Relaxed structures: Sc3Al2N5

Films of Sc3Al2N5 with (010) faces were cut to different thicknesses. Each has the bulk's composition, and bare surfaces. The in-plane lattice was held at the bulk's, and all atoms relaxed.

The (010) surface of Sc3Al2N5 (Immm), 4.4 Å film, relaxed in PBEsol (VASP):
20
Lattice="15.1614 0 0 0 3.0341 0 0 0 15.1943" pbc="T T F"
N 0 0 6.448
Sc 1.604 1.517 6.422
Sc 13.558 1.517 6.422
N 3.192 0 6.484
N 11.969 0 6.484
N 5.974 0 6.624
N 9.188 0 6.624
Sc 7.581 1.517 6.605
Al 4.566 1.517 6.708
Al 10.596 1.517 6.708
Al 3.015 0 8.487
Al 12.147 0 8.487
Sc 0 0 8.589
N 1.607 1.517 8.57
N 13.554 1.517 8.57
N 4.388 1.517 8.711
N 7.581 1.517 8.746
N 10.773 1.517 8.711
Sc 5.977 0 8.772
Sc 9.184 0 8.772

The (010) surface of Sc3Al2N5 (Immm), 6.6 Å film, relaxed in PBEsol (VASP):
30
Lattice="15.1614 0 0 0 3.0341 0 0 0 17.3886" pbc="T T F"
N 0 0 6.511
N 5.971 0 6.505
N 9.19 0 6.505
Sc 1.603 1.517 6.523
Sc 7.581 1.517 6.465
Sc 13.558 1.517 6.523
N 3.175 0 6.59
N 11.986 0 6.59
Al 4.55 1.517 6.694
Al 10.612 1.517 6.694
Sc 0 0 8.694
Al 3.052 0 8.694
Sc 6.025 0 8.694
Sc 9.137 0 8.694
Al 12.109 0 8.694
N 1.618 1.517 8.694
N 4.449 1.517 8.694
N 7.581 1.517 8.694
N 10.712 1.517 8.694
N 13.543 1.517 8.694
Al 4.55 1.517 10.695
Al 10.612 1.517 10.695
N 3.175 0 10.798
N 11.986 0 10.798
N 0 0 10.877
N 5.971 0 10.884
N 9.19 0 10.884
Sc 1.603 1.517 10.865
Sc 7.581 1.517 10.923
Sc 13.558 1.517 10.865

The (010) surface of Sc3Al2N5 (Immm), 8.8 Å film, relaxed in PBEsol (VASP):
40
Lattice="15.1614 0 0 0 3.0341 0 0 0 19.5829" pbc="T T F"
N 0 0 6.465
Sc 1.613 1.517 6.485
Sc 7.581 1.517 6.519
Sc 13.548 1.517 6.485
N 3.19 0 6.598
N 5.971 0 6.557
N 9.19 0 6.557
N 11.971 0 6.598
Al 4.558 1.517 6.728
Al 10.604 1.517 6.728
Sc 0 0 8.63
N 1.611 1.517 8.639
N 13.55 1.517 8.639
Al 3.054 0 8.691
Sc 6.004 0 8.741
Sc 9.157 0 8.741
Al 12.108 0 8.691
N 7.581 1.517 8.711
N 4.436 1.517 8.758
N 10.725 1.517 8.758
N 3.144 0 10.825
N 12.017 0 10.825
Sc 1.577 1.517 10.842
Sc 13.585 1.517 10.842
N 0 0 10.872
N 5.969 0 10.944
N 9.192 0 10.944
Al 4.527 1.517 10.892
Al 10.634 1.517 10.892
Sc 7.581 1.517 10.953
Al 3.023 0 12.855
Al 12.138 0 12.855
N 1.609 1.517 13.026
N 4.39 1.517 12.985
N 10.771 1.517 12.985
N 13.552 1.517 13.026
Sc 0 0 13.064
Sc 5.967 0 13.098
Sc 9.194 0 13.098
N 7.581 1.517 13.118
